Relaxed structures: PtBi2

The amount of Ag in PtBi2 was varied, by putting it in place of one Pt atom in cells of 24 and 12 atoms. In each cell the atoms and the lattice relaxed.

PtBi2 (Pa-3), relaxed in r2SCAN+SOC:
{"group": "Pa-3", "cell": {"a": 6.78}, "sites": [["Bi", "8c", 0.1285, 0.6285, 0.8715], ["Pt", "4a", 0, 0, 0]]}

Ag substituting for Pt in PtBi2 (Pa-3), 12.5% Ag, relaxed in r2SCAN:
{"group": "R-3", "cell": {"a": 9.634, "c": 23.475}, "sites": [["Ag", "3a", 0, 0, 0], ["Bi", "6c", 0, 0, 0.1856], ["Bi", "6c", 0, 0, 0.3149], ["Bi", "18f", 0.0045, 0.2523, 0.4384], ["Bi", "18f", 0.0065, 0.2606, 0.9371], ["Pt", "3b", 0, 0, 0.5], ["Pt", "9d", 0, 0.5, 0.5], ["Pt", "9e", 0, 0.5, 0]]}

Ag substituting for Pt in PtBi2 (Pa-3), 12.5% Ag, relaxed in PBE:
{"group": "R-3", "cell": {"a": 9.725, "c": 23.67}, "sites": [["Ag", "3a", 0, 0, 0], ["Bi", "6c", 0, 0, 0.1851], ["Bi", "6c", 0, 0, 0.3153], ["Bi", "18f", 0.006, 0.2531, 0.4387], ["Bi", "18f", 0.0071, 0.2613, 0.9371], ["Pt", "3b", 0, 0, 0.5], ["Pt", "9d", 0, 0.5, 0.5], ["Pt", "9e", 0, 0.5, 0]]}

Ag substituting for Pt in PtBi2 (Pa-3), 25% Ag, relaxed in r2SCAN:
{"group": "R-3", "cell": {"a": 9.721, "c": 11.692}, "sites": [["Ag", "3a", 0, 0, 0], ["Bi", "6c", 0, 0, 0.3695], ["Bi", "18f", 0.0053, 0.7444, 0.1249], ["Pt", "9e", 0, 0.5, 0]]}

Ag substituting for Pt in PtBi2 (Pa-3), 25% Ag, relaxed in PBE:
{"group": "R-3", "cell": {"a": 9.821, "c": 11.766}, "sites": [["Ag", "3a", 0, 0, 0], ["Bi", "6c", 0, 0, 0.3684], ["Bi", "18f", 0.0061, 0.7444, 0.1245], ["Pt", "9e", 0, 0.5, 0]]}

Ag substituting for Pt in PtBi2 (Pa-3), 25% Ag, relaxed in r2SCAN+SOC:
{"group": "R-3", "cell": {"a": 9.752, "c": 11.737}, "sites": [["Ag", "3a", 0, 0, 0], ["Bi", "6c", 0, 0, 0.37], ["Bi", "18f", 0.0045, 0.7431, 0.1259], ["Pt", "9e", 0, 0.5, 0]]}
